Relaxed structures: ZrSn3S8

The amount of Ga in ZrSn3S8 was varied, by putting it in place of one Sn atom in cells of 48 and 24 atoms. In each cell the atoms and the lattice relaxed.

Ga substituting for Sn in ZrSn3S8 (R-3m), 8.33% Ga, relaxed in PBEsol (VASP):
{"group": "C2/m", "cell": {"a": 14.612, "b": 14.58, "c": 10.311, "beta": 90.6}, "sites": [["Ga", "2c", 0, 0, 0.5], ["S", "4i", 0.0007, 0.5, 0.2494], ["S", "4i", 0.0029, 0, 0.7331], ["S", "4i", 0.2473, 0.5, 0.7605], ["S", "4i", 0.2499, 0.5, 0.2625], ["S", "8j", 0.0008, 0.2481, 0.2491], ["S", "8j", 0.1209, 0.1244, 0.4941], ["S", "8j", 0.1215, 0.369, 0.0013], ["S", "8j", 0.1266, 0.3789, 0.5048], ["S", "8j", 0.1282, 0.1206, 0.9957], ["S", "8j", 0.2466, 0.2505, 0.7514], ["Sn", "2d", 0, 0.5, 0.5], ["Sn", "4e", 0.25, 0.25, 0], ["Sn", "8j", 0.1215, 0.3747, 0.753], ["Sn", "8j", 0.1253, 0.124, 0.7425], ["Zr", "4g", 0, 0.2358, 0], ["Zr", "4i", 0.2383, 0, 0.4838]]}

Ga substituting for Sn in ZrSn3S8 (R-3m), 16.7% Ga, relaxed in PBEsol (VASP):
{"group": "C2/m", "cell": {"a": 12.38, "b": 7.283, "c": 12.735, "beta": 109.32}, "sites": [["Ga", "2c", 0, 0, 0.5], ["S", "4i", 0.1204, 0, 0.8769], ["S", "4i", 0.1206, 0, 0.3847], ["S", "4i", 0.1262, 0.5, 0.3717], ["S", "4i", 0.1263, 0.5, 0.8769], ["S", "8j", 0.1197, 0.249, 0.6216], ["S", "8j", 0.1273, 0.2559, 0.1264], ["Sn", "2b", 0, 0.5, 0], ["Sn", "4e", 0.25, 0.25, 0], ["Sn", "4f", 0.25, 0.25, 0.5], ["Zr", "4i", 0.2354, 0, 0.7428]]}
